Crystal record: CdCu2ZnO4 (Pmmm)

This crystal was built from MgSn2ZnO4 (Pmm2; itself made from SnO by substitution) by replacing Sn by Cu, then replacing Mg by Cd.

Structure relaxed by rev-vdW-DF2 in the program VASP. Also run on that structure: TASK (VASP).

Computing times, on virtual CPUs of a shared AMD EPYC server
Method | k-points | One run
rev-vdW-DF2 (VASP) | 7×7×13 | not given
TASK (VASP) | 7×7×13 | not given
PBEsol+DMFT (w2dynamics) | 12×6×6 | 38 min on 8 CPUs
One run is the wall time to compute the 8-atom cell from scratch, at fixed geometry with those k-points, plus any analysis of its bands, orbitals and charges, which differs between methods. DMFT's k-points and times are for primitive cells, which can have fewer atoms, and one run covers its bands and all the iterations of its loop.

A machine-learned potential finds that this structure, once disturbed, distorts and gains at least 93 meV per atom. Optical values are for the mean permittivity over polarisations, from direct transitions, broadened by 0.1 eV or more, and lack excitons, local fields and phonons. They have a k-mesh of their own (12×12×24), which can leave them a few per cent off. Free electrons have Gaussian fillings of 0.2 eV here, and an assumed damping of 0.1 eV. In tests on known metals, the reflectance of orange or red light was typically 5 points off, but up to 30 in coloured ones such as copper and gold. In tests on known crystals, the index and extinction at 193 nm were typically 0.1 off, and at times 0.6. TASK is a meta-GGA for band gaps, whose exchange depends strongly on the kinetic energy density, with LDA correlation. The density of states is a broadened average over interpolated bands, and can be 20% or more from the value at the Fermi level itself.

data_CdCu2ZnO4
_symmetry_space_group_name_H-M 'Pmmm'
_symmetry_Int_Tables_number 47
_cell_length_a 3.202
_cell_length_b 5.52
_cell_length_c 5.529
_cell_angle_alpha 90
_cell_angle_beta 90
_cell_angle_gamma 90
loop_
_atom_site_label
_atom_site_fract_x
_atom_site_fract_y
_atom_site_fract_z
O1 0.5 0.2474 0.2509
Cd1 0 0 0
Zn1 0.5 0.5 0
Cu1 0.5 0.5 0.5
Cu2 0.5 0 0.5

Property | rev-vdW-DF2 | TASK
Formation energy (eV/atom) | −0.834 | n/a
Volume per atom (Å³) | 12.21 | n/a
Reflectance at 589 nm (%) | 22.8 | 16.9
Refractive index at 589 nm | 1.91 | 2.03
Extinction coefficient at 193 nm | 1.25 | 0.63
Density of states at E_F (states/eV per atom) | 0.39 | 0.41

It has no band gap in rev-vdW-DF2, and the states at the Fermi level are mainly Cu d and O p. r2SCAN+rVV10 in the program VASP has no result, as its relaxation didn't settle in 14 steps. The hybrid HSE06 in the program VASP has no result, as it failed a test of convergence. Dynamical mean-field theory (PBEsol+DMFT in w2dynamics; U = 9.4 eV and J = 0.98 eV on Cu d; a static U of 8 eV on O p) describes the paramagnet at 600 K. Such results depend on U and J, and a gap is typically 0.6 eV off. The paramagnet is an insulator, whose gap is set by a wide band with few states. It has a gap of about 1.2 eV and unscreened d moments of up to 0.8 μB.